Relaxed structures: Na4Pd3AuPb4

One point defect at a time was put into Na4Pd3AuPb4: Na vacancy; Pd-on-Na antisite. The perfect cell has 24 atoms. Its lattice was held, and the atoms relaxed.

A neutral Na vacancy in Na4Pd3AuPb4 (C222), 24-atom cell, relaxed in PBEsol:
23
Lattice="5.6369 -5.1634 -4.6108 5.6369 5.1634 4.6108 -5.6369 -5.1634 4.6108" pbc="T T T"
Pd 4.216 -2.635 -2.333
Pd 7.044 -2.581 -2.295
Na 2.827 -5.156 -1.557
Pb 5.591 -3.477 -0.062
Pb 2.842 -1.659 -0.091
Pb 8.495 -1.635 -0.075
Pb -0.015 -6.859 0.043
Na 0.085 0.014 1.526
Na 5.536 -0.006 1.526
Na 2.823 -5.165 1.63
Au 1.426 -2.559 2.302
Pd 4.234 -2.579 2.305
Pd -1.407 -2.512 2.277
Au 7.075 -2.529 2.275
Pd 7.051 2.519 2.266
Pd 4.223 2.569 2.307
Na -0.326 -5.146 2.838
Na 2.805 0 3.699
Pb 5.633 1.681 4.542
Pb 2.85 -3.537 4.642
Pb -2.8 -3.51 4.664
Pb -0.048 -1.692 4.65
Na 0.295 -0.011 7.465

A neutral Pd-on-Na antisite in Na4Pd3AuPb4 (C222), 24-atom cell, relaxed in PBEsol:
24
Lattice="5.6369 -5.1634 -4.6108 5.6369 5.1634 4.6108 -5.6369 -5.1634 4.6108" pbc="T T T"
Na 2.819 -5.168 -1.694
Pb 5.57 -3.5 -0.13
Pb 2.842 -1.66 -0.097
Pb 8.491 -1.672 -0.108
Na 2.822 -5.167 1.495
Na 0.078 0.009 1.534
Na 5.548 -0.01 1.551
Pd -1.416 -7.667 2.22
Au 7.048 -2.659 2.213
Pd -1.409 -2.643 2.215
Pd 1.421 -7.766 2.259
Au 1.419 -2.56 2.285
Pd 4.217 -2.562 2.266
Na -0.017 -5.162 2.938
Na 2.803 0 3.739
Pb 5.645 1.657 4.493
Pb -2.788 -3.532 4.626
Pb 2.856 -3.497 4.621
Pb -0.06 -1.647 4.609
Pb 5.639 -1.65 4.6
Pd 1.417 -2.511 6.826
Pd -1.418 -2.611 6.872
Pd 2.827 0.027 6.897
Na 0.014 -0.009 7.541
